Computed properties of Hf5ZrN8 (I-4)

Hf5ZrN8 was built from Si3N4 (I-43d) by replacing Si by Ge, then replacing Ge by Hf, then replacing 16.7% of the Hf by Zr in an ordered pattern.

We optimised the atoms and lattice with plane-wave PBEsol in our DFT code, keeping the symmetry. We then ran the hybrid HSE06@PBE (GPAW) on the result. For comparison we relaxed it with the machine-learned potential PET-OMat-S.

Computing times, on virtual CPUs of a shared Intel Xeon (Granite Rapids) server
Method | k-points | One run
PBEsol (our DFT code) | 5×5×5 | 2 min on 1 CPU
HSE06@PBE (GPAW) | 3×3×3 | not given
PET-OMat-S | n/a | under 1 s on 1 CPU
One run is the wall time to compute the 14-atom cell from scratch, at fixed geometry with those k-points, plus any analysis of its bands, orbitals and charges, which differs between methods.

Property | Method and value
Band gap (eV) | PBEsol gives 1.65, HSE06@PBE gives 2.90
Formation energy (eV/atom) | PBEsol gives −1.474, PET-OMat-S gives −1.548
Volume per atom (Å³) | PBEsol gives 15.25, PET-OMat-S gives 15.60
Mean static permittivity | PBEsol gives 14.5
Bulk modulus (GPa) | PBEsol gives 133, PET-OMat-S gives 141
Harmonic-mean electron mass (m_e) | PBEsol gives 0.562
Mean electronic permittivity | PBEsol gives 6.73
Shear modulus (GPa) | PBEsol gives 23, PET-OMat-S gives 29

In PBEsol the gap is indirect; the valence edge is mainly N p; the conduction edge is mainly Hf d and Zr d.

At 0 K, PBEsol finds no imaginary vibration at the zone centre.

Tetragonal, I-4 (No. 82), with a = 7.521 Å, c = 7.549 Å
N 8g (0.227, 0.025, 0.148), 8g (0.228, 0.476, 0.101)
Zr 2c (0, 1/2, 1/4)
Hf 8g (0.377, 0.250, 0.125), 2a (0, 0, 0)

Hf has 4 N at 2.04 to 2.05 Å; Zr has 4 N at 2.06 Å.